Relaxed structures: Nb2C

Biaxial strain was applied to Nb2C in the (10-10) plane. Positive strain is tensile. The atoms and the rest of the lattice relaxed, so that the only stress is the imposed one.

Nb2C (P-3m1), relaxed in LAK (VASP):
{"group": "P-3m1", "cell": {"a": 3.176, "c": 5.05}, "sites": [["C", "1a", 0, 0, 0], ["Nb", "2d", "1/3", "2/3", 0.2507]]}

Nb2C (P-3m1), relaxed in MS-B86bl (VASP):
{"group": "P-3m1", "cell": {"a": 3.127, "c": 4.975}, "sites": [["C", "1a", 0, 0, 0], ["Nb", "2d", "1/3", "2/3", 0.2497]]}

Nb2C (P-3m1), +0.8% biaxial strain in the (10-10) plane, relaxed in r2SCAN (our DFT code):
{"group": "C2/m", "cell": {"a": 5.396, "b": 3.158, "c": 5.021, "beta": 90.43}, "sites": [["C", "2a", 0, 0, 0], ["Nb", "4i", 0.1683, 0.5, 0.2496]]}

Nb2C (P-3m1), +0.8% biaxial strain in the (10-10) plane, relaxed in PBEsol (our DFT code):
{"group": "C2/m", "cell": {"a": 5.332, "b": 3.135, "c": 4.988, "beta": 92.23}, "sites": [["C", "2a", 0, 0, 0], ["Nb", "4i", 0.1759, 0.5, 0.2494]]}

Nb2C (P-3m1), +0.8% biaxial strain in the (10-10) plane, relaxed in AM05 (VASP):
{"group": "C2/m", "cell": {"a": 5.344, "b": 3.142, "c": 4.994, "beta": 92.32}, "sites": [["C", "2a", 0, 0, 0], ["Nb", "4i", 0.1764, 0.5, 0.25]]}

Nb2C (P-3m1), +0.8% biaxial strain in the (10-10) plane, relaxed in LAK (VASP):
{"group": "C2/m", "cell": {"a": 5.47, "b": 3.202, "c": 5.089, "beta": 90.38}, "sites": [["C", "2a", 0, 0, 0], ["Nb", "4i", 0.1683, 0.5, 0.25]]}

Nb2C (P-3m1), +0.8% biaxial strain in the (10-10) plane, relaxed in MS-B86bl (VASP):
{"group": "C2/m", "cell": {"a": 5.376, "b": 3.152, "c": 5.013, "beta": 90.98}, "sites": [["C", "2a", 0, 0, 0], ["Nb", "4i", 0.1705, 0.5, 0.2489]]}

Nb2C (P-3m1), +0.8% biaxial strain in the (10-10) plane, relaxed in HSE06 (our DFT code):
{"group": "C2/m", "cell": {"a": 5.362, "b": 3.14, "c": 5.0, "beta": 90.35}, "sites": [["C", "2a", 0, 0, 0], ["Nb", "4i", 0.1676, 0.5, 0.2484]]}

Nb2C (P-3m1), +1.6% biaxial strain in the (10-10) plane, relaxed in r2SCAN (our DFT code):
{"group": "C2/m", "cell": {"a": 5.359, "b": 3.183, "c": 5.06, "beta": 91.18}, "sites": [["C", "2a", 0, 0, 0], ["Nb", "4i", 0.1713, 0.5, 0.2489]]}

Nb2C (P-3m1), +1.6% biaxial strain in the (10-10) plane, relaxed in PBEsol (our DFT code):
{"group": "C2/m", "cell": {"a": 5.296, "b": 3.16, "c": 5.029, "beta": 93.49}, "sites": [["C", "2a", 0, 0, 0], ["Nb", "4i", 0.1808, 0.5, 0.2486]]}

Nb2C (P-3m1), +1.6% biaxial strain in the (10-10) plane, relaxed in AM05 (VASP):
{"group": "C2/m", "cell": {"a": 5.309, "b": 3.167, "c": 5.034, "beta": 93.36}, "sites": [["C", "2a", 0, 0, 0], ["Nb", "4i", 0.1802, 0.5, 0.2492]]}

Nb2C (P-3m1), +1.6% biaxial strain in the (10-10) plane, relaxed in LAK (VASP):
{"group": "C2/m", "cell": {"a": 5.442, "b": 3.227, "c": 5.128, "beta": 90.84}, "sites": [["C", "2a", 0, 0, 0], ["Nb", "4i", 0.1703, 0.5, 0.2492]]}

Nb2C (P-3m1), +1.6% biaxial strain in the (10-10) plane, relaxed in MS-B86bl (VASP):
{"group": "C2/m", "cell": {"a": 5.337, "b": 3.177, "c": 5.052, "beta": 91.98}, "sites": [["C", "2a", 0, 0, 0], ["Nb", "4i", 0.1744, 0.5, 0.2482]]}

Nb2C (P-3m1), +1.6% biaxial strain in the (10-10) plane, relaxed in HSE06 (our DFT code):
{"group": "C2/m", "cell": {"a": 5.332, "b": 3.165, "c": 5.038, "beta": 90.77}, "sites": [["C", "2a", 0, 0, 0], ["Nb", "4i", 0.169, 0.5, 0.2478]]}

Nb2C (P-3m1), +2.4% biaxial strain in the (10-10) plane, relaxed in r2SCAN (our DFT code):
{"group": "C2/m", "cell": {"a": 5.328, "b": 3.208, "c": 5.093, "beta": 91.81}, "sites": [["C", "2a", 0, 0, 0], ["Nb", "4i", 0.1737, 0.5, 0.2482]]}

Nb2C (P-3m1), +2.4% biaxial strain in the (10-10) plane, relaxed in PBEsol (our DFT code):
{"group": "C2/m", "cell": {"a": 5.255, "b": 3.185, "c": 5.073, "beta": 95.98}, "sites": [["C", "2a", 0, 0, 0], ["Nb", "4i", 0.1911, 0.5, 0.2478]]}

Nb2C (P-3m1), +2.4% biaxial strain in the (10-10) plane, relaxed in AM05 (VASP):
{"group": "C2/m", "cell": {"a": 5.272, "b": 3.192, "c": 5.073, "beta": 95.7}, "sites": [["C", "2a", 0, 0, 0], ["Nb", "4i", 0.1899, 0.5, 0.2484]]}

Nb2C (P-3m1), +2.4% biaxial strain in the (10-10) plane, relaxed in LAK (VASP):
{"group": "C2/m", "cell": {"a": 5.417, "b": 3.253, "c": 5.161, "beta": 91.13}, "sites": [["C", "2a", 0, 0, 0], ["Nb", "4i", 0.1712, 0.5, 0.2484]]}

Nb2C (P-3m1), +2.4% biaxial strain in the (10-10) plane, relaxed in MS-B86bl (VASP):
{"group": "C2/m", "cell": {"a": 5.304, "b": 3.202, "c": 5.087, "beta": 92.95}, "sites": [["C", "2a", 0, 0, 0], ["Nb", "4i", 0.1781, 0.5, 0.2475]]}

Nb2C (P-3m1), +2.4% biaxial strain in the (10-10) plane, relaxed in HISS (our DFT code):
{"group": "C2/m", "cell": {"a": 5.296, "b": 3.181, "c": 5.064, "beta": 90.98}, "sites": [["C", "2a", 0, 0, 0], ["Nb", "4i", 0.17, 0.5, 0.247]]}

Nb2C (P-3m1), +2.4% biaxial strain in the (10-10) plane, relaxed in HSE06 (our DFT code):
{"group": "C2/m", "cell": {"a": 5.309, "b": 3.19, "c": 5.071, "beta": 91.04}, "sites": [["C", "2a", 0, 0, 0], ["Nb", "4i", 0.1699, 0.5, 0.247]]}

Nb2C (P-3m1), +2.4% biaxial strain in the (10-10) plane, other dimensions held, relaxed in r2SCAN (our DFT code):
{"group": "C2/m", "cell": {"a": 5.427, "b": 3.208, "c": 5.103, "beta": 90.0}, "sites": [["C", "2a", 0, 0, 0], ["Nb", "4i", 0.1669, 0.5, 0.2468]]}

Nb2C (P-3m1), +2.4% biaxial strain in the (10-10) plane, other dimensions held, relaxed in PBEsol (our DFT code):
{"group": "C2/m", "cell": {"a": 5.387, "b": 3.185, "c": 5.066, "beta": 90.0}, "sites": [["C", "2a", 0, 0, 0], ["Nb", "4i", 0.1667, 0.5, 0.2462]]}

Nb2C (P-3m1), +2.4% biaxial strain in the (10-10) plane, other dimensions held, relaxed in AM05 (VASP):
{"group": "C2/m", "cell": {"a": 5.4, "b": 3.192, "c": 5.074, "beta": 90.0}, "sites": [["C", "2a", 0, 0, 0], ["Nb", "4i", 0.1668, 0.5, 0.2467]]}

Nb2C (P-3m1), +2.4% biaxial strain in the (10-10) plane, other dimensions held, relaxed in LAK (VASP):
{"group": "C2/m", "cell": {"a": 5.502, "b": 3.253, "c": 5.171, "beta": 90.0}, "sites": [["C", "2a", 0, 0, 0], ["Nb", "4i", 0.1674, 0.5, 0.2472]]}

Nb2C (P-3m1), +2.4% biaxial strain in the (10-10) plane, other dimensions held, relaxed in MS-B86bl (VASP):
{"group": "C2/m", "cell": {"a": 5.416, "b": 3.202, "c": 5.094, "beta": 90.0}, "sites": [["C", "2a", 0, 0, 0], ["Nb", "4i", 0.1667, 0.5, 0.2459]]}

Nb2C (P-3m1), +2.4% biaxial strain in the (10-10) plane, other dimensions held, relaxed in HSE06 (our DFT code):
{"group": "C2/m", "cell": {"a": 5.395, "b": 3.19, "c": 5.081, "beta": 90.0}, "sites": [["C", "2a", 0, 0, 0], ["Nb", "4i", "1/6", 0.5, 0.2457]]}
